Relaxed structures from a DFT study of Pt on W's site in WSe2 (P63/mmc)

They can include metastable forms and reference structures, such as a clean host or a free molecule. Learned potentials proposed many of the starting structures, and made any amorphous part.

A periodic cell (PtSe36W17), relaxed in r2SCAN+rVV10:
54
Lattice="9.9001 0 0 4.95 8.5737 0 0 0 13.1509" pbc="T T T"
Se 1.81 0.804 1.535
Se 9.855 4.035 1.534
Se 8.302 6.703 1.507
Se 5.047 0.953 1.634
Se 3.32 3.825 1.63
Se 11.596 6.758 1.634
Se 6.608 3.767 1.665
Se 4.915 6.688 1.663
Se 8.43 1.051 1.938
Pt 10.438 2.22 3.059
W 3.351 1.846 3.245
W 11.523 4.841 3.244
W 4.964 4.767 3.308
W 8.143 4.932 3.272
W 6.685 7.441 3.271
W 9.883 7.615 3.299
W 6.557 1.901 3.401
W 13.181 7.574 3.401
Se 1.617 0.881 4.817
Se 9.826 3.831 4.82
Se 3.265 3.792 4.901
Se 4.895 0.935 4.994
Se 6.608 3.83 4.987
Se 11.504 6.632 4.994
Se 4.97 6.655 4.99
Se 8.086 0.851 5.139
Se 8.284 6.694 5.051
Se 3.298 1.905 8.196
Se 6.602 1.906 8.191
Se 9.903 1.906 8.196
Se 4.947 4.761 8.196
Se 8.253 4.761 8.198
Se 11.551 4.761 8.196
Se 6.6 7.625 8.199
Se 9.904 7.625 8.198
Se 13.201 7.623 8.19
W 1.657 0.961 9.861
W 4.959 0.963 9.854
W 8.258 0.959 9.852
W 3.306 3.815 9.857
W 6.605 3.815 9.856
W 9.909 3.815 9.859
W 4.954 6.674 9.854
W 8.258 6.675 9.854
W 11.562 6.674 9.855
Se 3.304 1.905 11.52
Se 6.605 1.903 11.516
Se 9.898 1.904 11.521
Se 4.95 4.763 11.516
Se 8.248 4.763 11.512
Se 11.554 4.765 11.518
Se 6.599 7.618 11.513
Se 9.906 7.623 11.511
Se 13.202 7.625 11.515

A periodic cell (PtSe36W17, atomic moments summing to 1.7 μB), relaxed in r2SCAN+rVV10:
54
Lattice="9.9001 0 0 4.95 8.5737 0 0 0 13.1509" pbc="T T T"
Se 1.86 0.872 1.522
Se 8.062 0.914 1.521
Se 4.96 0.902 1.565
Se 8.314 6.609 1.608
Se 11.509 6.603 1.622
Se 4.96 6.68 1.62
Se 3.266 3.848 1.672
Se 6.616 3.868 1.654
Se 9.882 3.659 1.88
Pt 9.909 1.305 3.047
W 6.701 7.604 3.247
W 13.126 7.622 3.25
W 3.406 1.913 3.267
W 6.482 1.943 3.263
W 4.943 4.787 3.299
W 9.91 7.602 3.305
W 8.214 4.834 3.389
W 11.545 4.824 3.399
Se 1.692 1 4.845
Se 8.235 1.049 4.827
Se 4.959 6.739 4.906
Se 4.96 0.926 4.989
Se 3.317 3.818 4.972
Se 6.571 3.829 4.981
Se 8.254 6.738 5.016
Se 11.576 6.742 5.005
Se 9.888 4.005 5.11
Se 3.297 1.915 8.197
Se 6.6 1.915 8.198
Se 9.898 1.914 8.197
Se 4.948 4.777 8.194
Se 8.247 4.773 8.192
Se 11.547 4.773 8.189
Se 6.596 7.633 8.198
Se 9.899 7.631 8.197
Se 13.2 7.634 8.197
W 1.654 0.969 9.86
W 4.955 0.969 9.856
W 8.257 0.969 9.86
W 3.304 3.829 9.854
W 6.603 3.829 9.856
W 9.905 3.828 9.852
W 4.954 6.685 9.858
W 8.255 6.681 9.854
W 11.556 6.681 9.854
Se 3.302 1.919 11.514
Se 6.596 1.918 11.515
Se 9.899 1.918 11.52
Se 4.946 4.774 11.517
Se 8.251 4.77 11.516
Se 11.545 4.771 11.515
Se 6.601 7.627 11.516
Se 9.899 7.627 11.513
Se 13.196 7.629 11.518

A periodic cell (PtSe36W17, charge +2), relaxed in r2SCAN+rVV10:
54
Lattice="9.9001 0 0 4.95 8.5737 0 0 0 13.1509" pbc="T T T"
Se 8.305 6.704 1.504
Se 4.966 0.937 1.584
Se 3.288 3.804 1.642
Se 6.597 3.818 1.608
Se 4.955 6.66 1.605
Se 11.541 6.692 1.583
Se 1.717 0.857 1.669
Se 8.329 0.995 1.75
Se 9.85 3.924 1.661
W 3.362 1.868 3.289
W 6.521 1.94 3.287
Pt 10.094 2.025 3.288
W 4.965 4.771 3.287
W 11.548 4.836 3.285
W 8.129 4.934 3.286
W 6.682 7.428 3.288
W 13.195 7.525 3.287
W 9.894 7.619 3.287
Se 8.329 0.995 4.824
Se 1.716 0.856 4.909
Se 3.287 3.805 4.932
Se 9.851 3.925 4.91
Se 4.968 0.935 4.99
Se 6.599 3.817 4.965
Se 4.955 6.657 4.969
Se 11.541 6.691 4.99
Se 8.305 6.702 5.07
Se 3.306 1.908 8.203
Se 6.61 1.909 8.203
Se 9.908 1.909 8.204
Se 4.955 4.765 8.205
Se 8.256 4.766 8.205
Se 11.558 4.767 8.203
Se 6.606 7.625 8.207
Se 9.91 7.629 8.209
Se 13.208 7.627 8.203
W 1.664 0.964 9.864
W 4.966 0.966 9.862
W 8.266 0.964 9.863
W 3.313 3.82 9.863
W 6.613 3.819 9.864
W 9.915 3.82 9.861
W 4.963 6.678 9.862
W 8.264 6.679 9.863
W 11.568 6.678 9.863
Se 3.308 1.909 11.522
Se 6.609 1.908 11.522
Se 9.908 1.91 11.521
Se 4.954 4.766 11.52
Se 8.258 4.766 11.518
Se 11.557 4.766 11.521
Se 6.606 7.624 11.52
Se 9.912 7.626 11.517
Se 13.209 7.626 11.522

A periodic cell (PtSe36W17, charge -2), relaxed in r2SCAN+rVV10:
54
Lattice="9.9001 0 0 4.95 8.5737 0 0 0 13.1509" pbc="T T T"
Se 1.867 0.897 1.519
Se 4.962 0.898 1.525
Se 8.046 0.923 1.526
Se 3.279 3.857 1.642
Se 6.598 3.88 1.625
Se 8.312 6.587 1.606
Se 11.505 6.593 1.593
Se 4.962 6.692 1.61
Se 9.891 3.597 1.901
Pt 9.901 1.225 3.057
W 6.725 7.615 3.235
W 13.091 7.604 3.238
W 3.459 1.942 3.256
W 6.434 1.976 3.256
W 4.942 4.797 3.284
W 9.916 7.591 3.29
W 8.2 4.799 3.373
W 11.562 4.82 3.366
Se 1.703 1.03 4.816
Se 8.21 1.054 4.803
Se 4.96 6.747 4.896
Se 4.964 0.915 5.007
Se 3.318 3.833 4.958
Se 6.55 3.849 4.98
Se 8.252 6.715 4.988
Se 11.564 6.713 4.999
Se 9.881 3.946 5.103
Se 3.299 1.918 8.182
Se 6.602 1.918 8.183
Se 9.899 1.915 8.178
Se 4.948 4.782 8.176
Se 8.248 4.773 8.174
Se 11.548 4.772 8.171
Se 6.597 7.635 8.183
Se 9.902 7.631 8.182
Se 13.201 7.636 8.181
W 1.653 0.969 9.85
W 4.955 0.969 9.846
W 3.301 3.832 9.845
W 6.602 3.83 9.847
W 9.904 3.826 9.841
W 4.953 6.685 9.848
W 8.253 6.677 9.844
W 11.555 6.676 9.844
W 8.256 0.969 9.85
Se 3.303 1.922 11.509
Se 6.599 1.921 11.511
Se 9.9 1.918 11.517
Se 4.947 4.777 11.515
Se 8.252 4.769 11.514
Se 11.544 4.77 11.514
Se 6.603 7.629 11.511
Se 9.901 7.627 11.506
Se 13.196 7.631 11.514

A periodic cell (PtSe36W17, charge -2, atomic moments summing to 1.7 μB), relaxed in r2SCAN+rVV10:
54
Lattice="9.9001 0 0 4.95 8.5737 0 0 0 13.1509" pbc="T T T"
Se 4.973 0.89 1.441
Se 1.861 0.889 1.532
Se 8.063 0.932 1.539
Se 8.318 6.618 1.596
Se 11.506 6.641 1.579
Se 4.952 6.664 1.614
Se 3.232 3.816 1.679
Se 6.626 3.853 1.656
Se 9.896 3.679 1.871
Pt 9.906 1.242 3.081
W 6.71 7.591 3.237
W 13.106 7.601 3.241
W 3.52 1.832 3.251
W 6.385 1.9 3.251
W 4.936 4.765 3.282
W 9.918 7.659 3.287
W 8.239 4.854 3.371
W 11.513 4.891 3.358
Se 1.72 1.005 4.822
Se 8.199 1.046 4.813
Se 3.269 3.79 4.918
Se 6.579 3.825 4.949
Se 4.955 6.713 4.892
Se 8.258 6.747 4.995
Se 11.561 6.757 5.008
Se 4.972 0.919 5.085
Se 9.883 3.986 5.103
Se 3.298 1.917 8.181
Se 6.603 1.918 8.184
Se 9.9 1.916 8.18
Se 4.947 4.777 8.176
Se 8.248 4.774 8.174
Se 11.55 4.773 8.175
Se 6.595 7.632 8.182
Se 9.9 7.631 8.184
Se 13.202 7.635 8.179
W 1.654 0.967 9.848
W 4.953 0.969 9.845
W 8.257 0.967 9.85
W 3.303 3.828 9.847
W 6.601 3.831 9.847
W 9.903 3.829 9.841
W 4.951 6.682 9.848
W 8.251 6.678 9.844
W 11.557 6.68 9.844
Se 3.301 1.919 11.51
Se 6.599 1.92 11.509
Se 9.902 1.92 11.515
Se 4.947 4.776 11.517
Se 8.253 4.771 11.514
Se 11.545 4.771 11.514
Se 6.6 7.628 11.511
Se 9.9 7.628 11.504
Se 13.198 7.63 11.513

A periodic cell (PtSe36W17, charge -4), relaxed in r2SCAN+rVV10:
54
Lattice="9.9001 0 0 4.95 8.5737 0 0 0 13.1509" pbc="T T T"
Se 11.545 6.712 1.48
Se 8.168 0.79 1.58
Se 4.929 0.903 1.56
Se 6.631 3.807 1.632
Se 9.97 4.024 1.564
Se 8.261 6.755 1.598
Se 3.295 3.742 1.691
Se 5.033 6.639 1.662
Se 1.548 1.024 1.896
Pt 9.279 2.275 3.129
W 6.511 1.809 3.26
W 4.975 4.726 3.3
W 8.295 4.899 3.255
W 11.624 4.965 3.275
W 13.152 7.421 3.274
W 9.955 7.611 3.299
W 3.441 1.788 3.354
W 6.686 7.557 3.375
Se 8.31 0.851 4.837
Se 9.998 3.864 4.849
Se 3.289 3.779 4.927
Se 6.668 3.787 4.907
Se 5.033 0.898 5.048
Se 4.985 6.61 4.978
Se 8.327 6.657 5.019
Se 1.777 0.866 5.068
Se 11.568 6.71 5.087
Se 3.305 1.89 8.182
Se 6.624 1.895 8.202
Se 9.918 1.906 8.217
Se 4.957 4.756 8.195
Se 8.251 4.759 8.202
Se 11.573 4.753 8.194
Se 6.612 7.607 8.175
Se 9.912 7.621 8.204
Se 13.206 7.602 8.191
W 1.685 0.921 9.862
W 8.27 0.93 9.869
W 4.958 0.97 9.866
W 3.314 3.793 9.869
W 6.61 3.809 9.869
W 9.918 3.84 9.875
W 11.57 6.648 9.87
W 4.968 6.675 9.869
W 8.246 6.669 9.866
Se 6.618 1.895 11.538
Se 9.92 1.901 11.521
Se 4.954 4.761 11.543
Se 8.243 4.767 11.539
Se 11.575 4.755 11.545
Se 9.906 7.625 11.53
Se 13.206 7.611 11.541
Se 3.302 1.89 11.552
Se 6.611 7.616 11.557

A periodic cell (PtSe36W17, charge -3, atomic moments summing to 0.8 μB), relaxed in r2SCAN+rVV10:
54
Lattice="9.9001 0 0 4.95 8.5737 0 0 0 13.1509" pbc="T T T"
Se 1.878 0.891 1.534
Se 4.974 0.898 1.484
Se 8.045 0.928 1.544
Se 6.605 3.877 1.636
Se 8.322 6.598 1.6
Se 11.496 6.624 1.573
Se 4.958 6.679 1.617
Se 3.253 3.839 1.667
Se 9.904 3.628 1.91
Pt 9.902 1.189 3.08
W 6.726 7.589 3.24
W 13.082 7.585 3.243
W 3.494 1.887 3.258
W 6.41 1.951 3.259
W 4.934 4.786 3.287
W 9.916 7.631 3.29
W 8.219 4.823 3.368
W 11.533 4.879 3.36
Se 1.717 1.016 4.816
Se 8.2 1.049 4.807
Se 3.289 3.812 4.937
Se 4.959 6.73 4.897
Se 6.561 3.847 4.968
Se 8.262 6.723 4.997
Se 11.552 6.744 5.018
Se 4.975 0.922 5.053
Se 9.888 3.952 5.088
Se 3.298 1.919 8.175
Se 6.602 1.915 8.179
Se 9.904 1.917 8.182
Se 4.95 4.777 8.169
Se 8.246 4.776 8.165
Se 11.548 4.771 8.167
Se 6.592 7.625 8.176
Se 9.902 7.634 8.178
Se 13.201 7.636 8.171
W 1.662 0.96 9.845
W 4.951 0.974 9.842
W 8.257 0.964 9.847
W 3.307 3.831 9.844
W 6.602 3.831 9.845
W 9.901 3.838 9.838
W 4.948 6.685 9.847
W 8.248 6.681 9.841
W 11.562 6.681 9.839
Se 3.303 1.921 11.511
Se 6.598 1.918 11.511
Se 9.905 1.922 11.507
Se 4.949 4.779 11.518
Se 8.248 4.775 11.512
Se 11.544 4.773 11.511
Se 6.598 7.625 11.514
Se 9.903 7.631 11.504
Se 13.194 7.634 11.515

A periodic cell (PtSe36W17, charge -1, atomic moments summing to 0.9 μB), relaxed in r2SCAN+rVV10:
54
Lattice="9.9001 0 0 4.95 8.5737 0 0 0 13.1509" pbc="T T T"
Se 1.884 0.882 1.526
Se 4.972 0.89 1.512
Se 8.052 0.939 1.549
Se 8.322 6.595 1.618
Se 11.511 6.613 1.617
Se 4.958 6.687 1.628
Se 3.258 3.843 1.671
Se 6.61 3.877 1.653
Se 9.89 3.629 1.909
Pt 9.917 1.263 3.06
W 6.72 7.613 3.243
W 13.108 7.624 3.25
W 3.476 1.898 3.264
W 6.42 1.954 3.264
W 4.938 4.782 3.297
W 9.918 7.621 3.303
W 8.197 4.82 3.4
W 11.541 4.831 3.383
Se 1.721 1.012 4.829
Se 8.22 1.072 4.805
Se 4.96 6.746 4.895
Se 4.97 0.914 5.04
Se 3.303 3.812 4.956
Se 6.552 3.843 4.99
Se 8.259 6.74 5.005
Se 11.569 6.732 5.003
Se 9.874 3.981 5.114
Se 3.298 1.916 8.197
Se 6.6 1.918 8.198
Se 9.899 1.915 8.194
Se 4.946 4.78 8.191
Se 8.248 4.773 8.187
Se 11.547 4.773 8.185
Se 6.595 7.633 8.197
Se 9.9 7.631 8.195
Se 13.2 7.636 8.196
W 1.653 0.97 9.86
W 4.955 0.969 9.857
W 8.257 0.971 9.86
W 3.303 3.831 9.855
W 6.603 3.833 9.856
W 9.905 3.828 9.85
W 4.953 6.686 9.859
W 8.254 6.679 9.853
W 11.556 6.68 9.854
Se 3.301 1.919 11.516
Se 6.597 1.92 11.517
Se 9.899 1.919 11.522
Se 4.945 4.775 11.52
Se 8.252 4.77 11.517
Se 11.544 4.77 11.518
Se 6.601 7.628 11.518
Se 9.899 7.625 11.513
Se 13.195 7.63 11.52

A periodic cell (PtSe36W17, charge +1, atomic moments summing to 0.7 μB), relaxed in r2SCAN+rVV10:
54
Lattice="9.9001 0 0 4.95 8.5737 0 0 0 13.1509" pbc="T T T"
Se 8.306 6.704 1.511
Se 1.767 0.833 1.593
Se 5.006 0.952 1.611
Se 3.3 3.813 1.644
Se 6.604 3.799 1.637
Se 9.856 3.98 1.591
Se 4.942 6.672 1.633
Se 11.573 6.721 1.608
Se 8.388 1.029 1.85
Pt 10.351 2.168 3.179
W 3.355 1.85 3.276
W 6.544 1.925 3.337
W 4.967 4.772 3.298
W 11.528 4.844 3.274
W 8.145 4.935 3.283
W 6.691 7.441 3.283
W 9.9 7.624 3.293
W 13.195 7.554 3.333
Se 1.674 0.863 4.89
Se 3.276 3.799 4.923
Se 9.838 3.885 4.892
Se 4.94 0.942 4.993
Se 8.218 0.931 4.982
Se 6.605 3.824 4.972
Se 4.962 6.66 4.974
Se 11.534 6.669 4.993
Se 8.297 6.698 5.058
Se 3.306 1.91 8.19
Se 6.612 1.91 8.19
Se 9.911 1.912 8.191
Se 4.955 4.766 8.191
Se 8.259 4.767 8.193
Se 11.558 4.768 8.191
Se 6.607 7.628 8.194
Se 9.912 7.63 8.196
Se 13.209 7.629 8.19
W 1.663 0.964 9.855
W 4.965 0.967 9.851
W 8.266 0.964 9.852
W 3.311 3.818 9.852
W 6.612 3.819 9.852
W 9.915 3.819 9.854
W 4.961 6.678 9.851
W 8.264 6.678 9.851
W 11.568 6.678 9.853
Se 3.31 1.911 11.516
Se 6.612 1.909 11.515
Se 9.909 1.911 11.518
Se 4.956 4.767 11.513
Se 8.256 4.768 11.509
Se 11.56 4.769 11.515
Se 6.607 7.624 11.51
Se 9.913 7.628 11.508
Se 13.21 7.629 11.515

A periodic cell (PtSe36W17, charge +1, atomic moments summing to 0.9 μB), relaxed in r2SCAN+rVV10:
54
Lattice="9.9001 0 0 4.95 8.5737 0 0 0 13.1509" pbc="T T T"
Se 1.857 0.808 1.469
Se 8.123 0.918 1.533
Se 4.975 0.896 1.572
Se 4.952 6.644 1.611
Se 8.315 6.59 1.605
Se 11.528 6.609 1.629
Se 3.233 3.803 1.677
Se 6.603 3.841 1.655
Se 9.876 3.699 1.842
Pt 9.977 1.368 3.049
W 6.692 7.576 3.24
W 3.362 1.845 3.26
W 6.504 1.926 3.266
W 4.926 4.755 3.298
W 9.916 7.599 3.303
W 13.158 7.624 3.252
W 8.203 4.821 3.397
W 11.497 4.816 3.4
Se 8.274 1.052 4.831
Se 1.704 0.938 4.879
Se 4.956 6.703 4.911
Se 4.964 0.921 4.978
Se 3.277 3.777 4.961
Se 6.559 3.813 4.988
Se 8.249 6.728 5.017
Se 11.59 6.743 4.994
Se 9.876 4.032 5.131
Se 3.314 1.906 8.202
Se 6.618 1.908 8.203
Se 9.917 1.908 8.203
Se 4.963 4.77 8.201
Se 8.262 4.767 8.204
Se 11.567 4.768 8.2
Se 6.613 7.627 8.205
Se 9.917 7.623 8.204
Se 13.217 7.628 8.202
W 1.67 0.961 9.868
W 4.971 0.96 9.861
W 8.273 0.962 9.866
W 3.32 3.82 9.861
W 6.617 3.821 9.863
W 9.921 3.819 9.86
W 4.969 6.677 9.864
W 8.27 6.674 9.863
W 11.573 6.675 9.863
Se 3.32 1.912 11.52
Se 6.613 1.912 11.52
Se 9.917 1.912 11.529
Se 4.962 4.766 11.525
Se 8.268 4.763 11.525
Se 11.564 4.764 11.524
Se 6.616 7.619 11.523
Se 9.918 7.621 11.521
Se 13.214 7.622 11.525

A periodic cell (PtSe36W17, charge -2), relaxed in r2SCAN+rVV10:
54
Lattice="9.9001 0 0 4.95 8.5737 0 0 0 13.1509" pbc="T T T"
Se 4.961 0.891 1.548
Se 1.801 0.946 1.641
Se 8.114 0.978 1.645
Se 3.3 3.836 1.63
Se 6.573 3.855 1.61
Se 8.287 6.638 1.583
Se 11.531 6.621 1.598
Se 4.96 6.711 1.649
Se 9.87 3.762 1.673
Pt 9.899 1.173 3.281
W 3.457 1.932 3.289
W 6.431 1.963 3.287
W 4.942 4.782 3.286
W 8.191 4.8 3.289
W 11.561 4.779 3.294
W 6.74 7.598 3.286
W 9.904 7.571 3.288
W 13.089 7.597 3.286
Se 1.794 0.95 4.93
Se 8.118 0.985 4.918
Se 9.872 3.775 4.919
Se 4.96 6.712 4.925
Se 4.96 0.888 5.027
Se 3.305 3.836 4.95
Se 6.573 3.854 4.963
Se 8.285 6.64 4.993
Se 11.533 6.627 4.978
Se 3.3 1.906 8.203
Se 6.598 1.906 8.204
Se 9.898 1.906 8.196
Se 4.946 4.767 8.195
Se 8.25 4.758 8.191
Se 11.543 4.757 8.189
Se 6.596 7.617 8.201
Se 9.9 7.618 8.202
Se 13.196 7.619 8.199
W 1.653 0.956 9.863
W 4.955 0.957 9.866
W 8.256 0.957 9.863
W 3.299 3.82 9.863
W 6.603 3.819 9.863
W 9.903 3.817 9.863
W 4.952 6.673 9.864
W 8.253 6.663 9.862
W 11.555 6.661 9.864
Se 3.298 1.906 11.526
Se 6.6 1.905 11.527
Se 9.898 1.904 11.528
Se 4.945 4.764 11.53
Se 8.249 4.757 11.534
Se 11.541 4.757 11.536
Se 6.599 7.618 11.526
Se 9.898 7.612 11.524
Se 13.195 7.619 11.528

A periodic cell (PtSe76W37), relaxed in r2SCAN+rVV10:
114
Lattice="-11.5501 -8.5737 0 -13.2001 5.7158 0 -6.6001 0 -13.1509" pbc="T T T"
Se -16.333 -7.744 -11.639
Se -14.828 -4.748 -11.553
Se -18.169 -4.539 -11.646
Se -26.315 -1.927 -11.568
Se -19.805 -1.843 -11.552
Se -16.473 -1.816 -11.569
Se -16.458 3.783 -11.558
Se -24.727 -4.777 -11.521
Se -21.447 -4.806 -11.485
Se -23.076 -1.918 -11.518
Se -13.184 -1.893 -11.522
Se -9.893 -1.887 -11.478
Se -24.739 0.955 -11.532
Se -21.462 0.962 -11.515
Se -18.163 0.983 -11.52
Se -14.837 0.964 -11.525
Se -11.525 0.95 -11.479
Se -19.843 3.821 -11.49
Se -8.096 1.036 -11.232
Pt -17.57 -6.32 -10.09
W -14.764 -6.728 -9.921
W -26.381 -3.81 -9.87
W -13.194 -3.81 -9.876
W -19.872 -3.715 -9.875
W -16.508 -3.699 -9.921
W -24.731 -0.956 -9.866
W -21.44 -0.943 -9.852
W -18.135 -0.931 -9.87
W -14.843 -0.939 -9.862
W -16.491 1.917 -9.86
W -18.118 4.645 -9.878
W -23.095 -3.82 -9.842
W -11.565 -0.961 -9.822
W -23.118 1.892 -9.845
W -19.82 1.911 -9.841
W -13.209 1.903 -9.845
W -8.283 -0.985 -9.745
W -9.937 1.883 -9.742
Se -16.503 -7.658 -8.32
Se -14.876 -4.778 -8.262
Se -18.176 -4.73 -8.311
Se -11.571 -4.776 -8.193
Se -21.443 -4.739 -8.161
Se -26.377 -1.909 -8.199
Se -23.093 -1.903 -8.189
Se -19.784 -1.862 -8.18
Se -16.492 -1.879 -8.195
Se -13.223 -1.928 -8.186
Se -21.464 0.949 -8.177
Se -18.147 0.962 -8.196
Se -14.86 0.954 -8.187
Se -19.78 3.795 -8.158
Se -16.464 3.805 -8.182
Se -13.202 3.812 -8.185
Se -9.952 -1.96 -8.142
Se -11.62 0.934 -8.139
Se -8.406 0.857 -8.024
Se -18.152 -6.671 -4.952
Se -14.852 -6.672 -4.951
Se -19.801 -3.812 -4.951
Se -16.503 -3.814 -4.954
Se -18.151 -0.952 -4.95
Se -14.852 -0.952 -4.95
Se -8.25 -0.956 -4.951
Se -9.905 1.906 -4.952
Se -11.551 -6.668 -4.945
Se -23.104 -3.81 -4.946
Se -13.202 -3.813 -4.95
Se -9.903 -3.812 -4.946
Se -21.453 -0.954 -4.947
Se -11.552 -0.952 -4.95
Se -4.95 -0.951 -4.947
Se -19.802 1.906 -4.948
Se -16.502 1.908 -4.947
Se -13.205 1.908 -4.947
Se -14.853 4.765 -4.946
W -13.202 -7.62 -3.282
W -21.452 -4.765 -3.285
W -18.151 -4.766 -3.287
W -14.854 -4.767 -3.288
W -11.553 -4.764 -3.281
W -8.25 -4.763 -3.285
W -23.102 -1.905 -3.28
W -19.8 -1.907 -3.287
W -16.501 -1.908 -3.288
W -13.203 -1.905 -3.287
W -9.9 -1.904 -3.286
W -6.601 -1.905 -3.283
W -18.151 0.953 -3.285
W -14.853 0.953 -3.284
W -11.553 0.955 -3.285
W -8.253 0.952 -3.289
W -4.951 0.953 -3.283
W -16.501 3.813 -3.281
W -13.206 3.811 -3.282
Se -14.851 -6.669 -1.617
Se -11.553 -6.668 -1.614
Se -23.103 -3.815 -1.622
Se -19.8 -3.813 -1.624
Se -16.502 -3.813 -1.623
Se -13.208 -3.81 -1.625
Se -9.899 -3.808 -1.622
Se -6.6 -3.811 -1.62
Se -21.447 -0.953 -1.622
Se -18.149 -0.954 -1.624
Se -14.854 -0.954 -1.623
Se -11.553 -0.952 -1.623
Se -8.251 -0.951 -1.622
Se -4.951 -0.951 -1.617
Se -16.502 1.906 -1.618
Se -13.204 1.905 -1.619
Se -9.902 1.904 -1.622
Se -6.603 1.904 -1.622
Se -14.853 4.768 -1.614

A periodic cell (PtSe76W37, charge +2), relaxed in r2SCAN+rVV10:
114
Lattice="-11.5501 -8.5737 0 -13.2001 5.7158 0 -6.6001 0 -13.1509" pbc="T T T"
Se -18.15 -4.589 -11.569
Se -9.914 -1.92 -11.556
Se -11.549 0.935 -11.551
Se -19.804 3.725 -11.561
Se -16.493 3.804 -11.56
Se -24.749 -4.766 -11.525
Se -21.434 -4.774 -11.522
Se -14.869 -4.775 -11.521
Se -26.404 -1.925 -11.549
Se -23.121 -1.916 -11.532
Se -19.813 -1.852 -11.542
Se -16.483 -1.851 -11.546
Se -13.192 -1.914 -11.527
Se -24.763 0.945 -11.53
Se -21.476 0.935 -11.528
Se -18.14 0.951 -11.531
Se -14.838 0.961 -11.526
Se -16.557 -7.651 -11.446
Se -8.177 0.928 -11.426
W -14.817 -6.703 -9.865
Pt -18.125 -6.39 -9.864
W -26.415 -3.812 -9.864
W -23.094 -3.815 -9.864
W -13.209 -3.82 -9.863
W -19.805 -3.73 -9.863
W -16.499 -3.727 -9.863
W -8.226 -1.099 -9.866
W -24.772 -0.962 -9.863
W -21.476 -0.961 -9.863
W -11.537 -0.953 -9.863
W -18.143 -0.938 -9.863
W -14.834 -0.946 -9.863
W -23.12 1.908 -9.863
W -19.809 1.873 -9.864
W -16.49 1.921 -9.864
W -13.179 1.902 -9.864
W -9.942 1.876 -9.863
W -18.179 4.612 -9.863
Se -16.562 -7.654 -8.288
Se -8.182 0.932 -8.298
Se -21.435 -4.774 -8.205
Se -14.869 -4.776 -8.206
Se -11.562 -4.771 -8.196
Se -18.151 -4.589 -8.157
Se -26.405 -1.925 -8.178
Se -23.121 -1.917 -8.195
Se -19.813 -1.852 -8.185
Se -16.483 -1.851 -8.181
Se -13.192 -1.913 -8.199
Se -9.911 -1.917 -8.171
Se -21.476 0.935 -8.199
Se -11.551 0.935 -8.177
Se -18.14 0.952 -8.197
Se -14.838 0.962 -8.201
Se -19.804 3.725 -8.167
Se -16.491 3.803 -8.168
Se -13.199 3.808 -8.203
Se -14.85 -6.672 -4.952
Se -11.548 -6.669 -4.951
Se -13.2 -3.813 -4.951
Se -9.897 -3.813 -4.951
Se -14.849 -0.953 -4.951
Se -11.549 -0.953 -4.953
Se -8.247 -0.951 -4.953
Se -13.199 1.905 -4.951
Se -9.895 1.903 -4.954
Se -18.147 -6.669 -4.949
Se -23.098 -3.813 -4.95
Se -19.797 -3.809 -4.948
Se -16.498 -3.811 -4.949
Se -21.448 -0.954 -4.949
Se -18.149 -0.953 -4.948
Se -4.948 -0.952 -4.95
Se -19.8 1.901 -4.949
Se -16.499 1.904 -4.95
Se -14.847 4.761 -4.95
W -13.198 -7.622 -3.289
W -21.448 -4.766 -3.288
W -18.148 -4.765 -3.286
W -14.848 -4.767 -3.287
W -11.549 -4.764 -3.289
W -8.249 -4.766 -3.285
W -23.099 -1.906 -3.288
W -19.799 -1.906 -3.285
W -16.498 -1.906 -3.286
W -13.199 -1.906 -3.29
W -9.898 -1.905 -3.291
W -6.599 -1.907 -3.288
W -18.149 0.952 -3.286
W -14.849 0.951 -3.288
W -11.547 0.952 -3.29
W -8.247 0.952 -3.287
W -4.948 0.952 -3.285
W -16.498 3.81 -3.286
W -13.198 3.809 -3.286
Se -14.845 -6.672 -1.622
Se -11.549 -6.668 -1.626
Se -23.098 -3.811 -1.625
Se -19.798 -3.812 -1.624
Se -16.497 -3.812 -1.624
Se -13.198 -3.81 -1.626
Se -9.899 -3.808 -1.626
Se -6.599 -3.812 -1.623
Se -21.451 -0.956 -1.621
Se -18.148 -0.954 -1.623
Se -14.848 -0.953 -1.625
Se -11.548 -0.953 -1.628
Se -8.248 -0.953 -1.626
Se -4.95 -0.955 -1.625
Se -16.498 1.904 -1.624
Se -13.198 1.901 -1.626
Se -9.899 1.903 -1.626
Se -6.598 1.905 -1.623
Se -14.848 4.764 -1.623
